Computed properties of Mg4Nb2Se9 (P63/m)

Mg4Nb2Se9 was built from Ba4Nb2O9 (P63/m) by replacing Ba by Mg, then replacing O by Se.

Structure relaxed by HSE06 in the program VASP. Also run on that structure: G0W0@r2SCAN (VASP). Relaxed separately: r2SCAN (VASP) and the machine-learned potential MACE-MPA-0+D3(BJ).

Computing times, on virtual CPUs of a shared AMD EPYC server
Method | k-points | One run
HSE06 (VASP) | 3×3×1 | 22 min on 16 CPUs
r2SCAN (VASP) | 4×4×1 | 5.1 min on 8 CPUs
TM (VASP) | 4×4×1 | 2.5 min on 16 CPUs
LAK (VASP) | 4×4×1 | 60 min on 2 CPUs
r2SCANh (VASP) | 2×2×1 | 5.8 min on 12 CPUs
G0W0@r2SCAN (VASP) | 2×2×1 | 29 min on 16 CPUs
evGW0@PBEsol (VASP) | 2×2×1 | 70 min on 16 CPUs
MACE-MPA-0+D3(BJ) | n/a | 1.1 s on 1 CPU
One run is the wall time to compute the 30-atom cell from scratch, at fixed geometry with those k-points, plus any analysis of its bands, orbitals and charges, which differs between methods. Semilocal runs correct the energies, forces and stresses of HSE06 (VASP) for a coarse k-mesh, and a single run's time leaves them out.

A machine-learned potential finds that this structure, once disturbed, distorts and gains at least 20 meV per atom. The G0W0@r2SCAN gap is rough, as its basis and k-mesh aren't fully converged. The HSE06 k-mesh is coarse, which can put its gap about 0.05 eV off.

The crystal is hexagonal, P63/m (No. 176), with a = 6.672 Å, c = 18.456 Å. Its sites are Se 6h (0.3865, 0.0206, 1/4), 12i (0.3390, 0.3278, 0.0851); Nb 4f (2/3, 1/3, 0.1422); Mg 2a (0, 0, 1/4), 2b (0, 0, 0), 4f (1/3, 2/3, 0.1590). Nb has 6 Se at 2.41 to 2.81 Å.

Method | Band gap (eV) | Formation energy (eV/atom) | Volume per atom (Å³) | Harmonic-mean hole mass (m_e)
HSE06 | 1.82 | −1.017 | 23.71 | n/a
G0W0@r2SCAN | 2.00 | n/a | n/a | n/a
r2SCAN | 1.38 | −1.070 | 23.86 | 0.45
MACE-MPA-0+D3(BJ) | n/a | −0.874 | 23.26 | n/a

In HSE06 the gap is direct; the valence edge is mainly Se p; the conduction edge is mainly Nb d. The self-consistent evGW0@PBEsol in the program VASP gives a band gap of 2.11 eV.

At 0 K, MACE-MPA-0+D3(BJ) finds it unstable, with imaginary vibration at the zone centre (down to 119i cm⁻¹).